Orthorhombic BaPdSn2 from first principles

BaPdSn2 was derived from BaPdSb2 (Cmcm) by replacing Sb by Sn.

How was it computed?
r2SCAN: meta-GGA DFT (our DFT code), gave the structure
HSE06: hybrid DFT (our DFT code), relaxed for itself
PBEsol: plane-wave DFT (our DFT code), relaxed for itself

Computing times, on virtual CPUs of a shared AMD EPYC server
Method | k-points | One run
r2SCAN (our DFT code) | 8×8×8 | 3.3 min on 1 CPU
r2SCAN (VASP) | 8×8×8 | not given
PBEsol (our DFT code) | 8×8×8 | 1.7 min on 1 CPU
r2SCAN+SOC (our DFT code) | 8×8×8 | 2.3 min on 6 CPUs
TM (VASP) | 8×8×8 | not given
HSE06 (our DFT code) | 7×7×7 | 55 s on 12 CPUs
One run is the wall time to compute the 8-atom cell from scratch, at fixed geometry with those k-points, plus any analysis of its bands, orbitals and charges, which differs between methods.

HSE06 tends to make a metal's bands too wide and its moments too large, so a GGA is often nearer to measurement. The density of states is a broadened average over interpolated bands, and can be 20% or more from the value at the Fermi level itself.

Where are the atoms?
The crystal is orthorhombic (Cmcm). Its primitive cell in JSON:
{"lattice_angstrom": [[4.8658, 0.0, 0.0], [0.0, 0.0, 4.718], [2.4329, -9.7919, 0.0]], "species": ["Pd", "Pd", "Sn", "Sn", "Sn", "Sn", "Ba", "Ba"], "fractional": [[0.3192, 0.75, 0.3616], [0.6808, 0.25, 0.6384], [0.4568, 0.75, 0.0864], [0.5432, 0.25, 0.9136], [0.7499, 0.75, 0.5002], [0.2501, 0.25, 0.4998], [0.1094, 0.75, 0.7812], [0.8906, 0.25, 0.2188]]}

What does the calculation predict?
Formation energy (eV/atom): r2SCAN gives −0.754, HSE06 gives −0.787, PBEsol gives −0.749
Volume per atom (Å³): r2SCAN gives 28.10, HSE06 gives 27.89, PBEsol gives 27.14
Bulk modulus (GPa): PBEsol gives 61
Density of states at E_F (states/eV per atom): r2SCAN gives 0.50, HSE06 gives 0.42, PBEsol gives 0.53
Shear modulus (GPa): PBEsol gives 27
Debye temperature from elasticity (K): PBEsol gives 213

It has no band gap in r2SCAN. It has none in HSE06 either.

What is known of its stability?
At 0 K, PBEsol finds no imaginary vibration at the zone centre.